Relaxed structures: FeRu

Films of FeRu with (110) faces were cut to different thicknesses. Each has the bulk's composition, and bare surfaces. Indices refer to the conventional cell of the ordered crystal (P4/mmm). On the cubic axes of the simpler crystal in which Fe and Ru aren't told apart, (110) is of the type {100}. The in-plane lattice was held at the bulk's, and all atoms relaxed.

The (110) surface of FeRu (P4/mmm), 3.6 Å film, relaxed in PBEsol (Quantum ESPRESSO) (doubtful):
4
Lattice="3.5464 0 0 0 3.6342 0 0 0 14.8165" pbc="T T F"
Ru 1.773 0 6.547
Fe 0 1.817 6.726
Fe 0 0 8.09
Ru 1.773 1.817 8.269

The (110) surface of FeRu (P4/mmm), 5.4 Å film, relaxed in PBEsol (Quantum ESPRESSO) (doubtful):
6
Lattice="3.5464 0 0 0 3.6342 0 0 0 16.633" pbc="T T F"
Ru 1.773 0 6.502
Fe 0 1.817 6.66
Fe 0 0 8.317
Ru 1.773 1.817 8.317
Fe 0 1.817 9.974
Ru 1.773 0 10.131

The (110) surface of FeRu (P4/mmm), 7.3 Å film, relaxed in PBEsol (Quantum ESPRESSO) (doubtful):
8
Lattice="3.5464 0 0 0 3.6342 0 0 0 18.4495" pbc="T T F"
Ru 1.773 0 6.522
Fe 0 1.817 6.695
Fe 0 0 8.222
Ru 1.773 1.817 8.287
Ru 1.773 0 10.162
Fe 0 1.817 10.227
Fe 0 0 11.755
Ru 1.773 1.817 11.928

The (110) surface of FeRu (P4/mmm), 9.1 Å film, relaxed in PBEsol (Quantum ESPRESSO) (doubtful):
10
Lattice="3.5464 0 0 0 3.6342 0 0 0 20.2661" pbc="T T F"
Ru 1.773 0 6.507
Fe 0 1.817 6.684
Fe 0 0 8.301
Ru 1.773 1.817 8.298
Ru 1.773 0 10.133
Fe 0 1.817 10.133
Fe 0 0 11.965
Ru 1.773 1.817 11.968
Fe 0 1.817 13.582
Ru 1.773 0 13.759
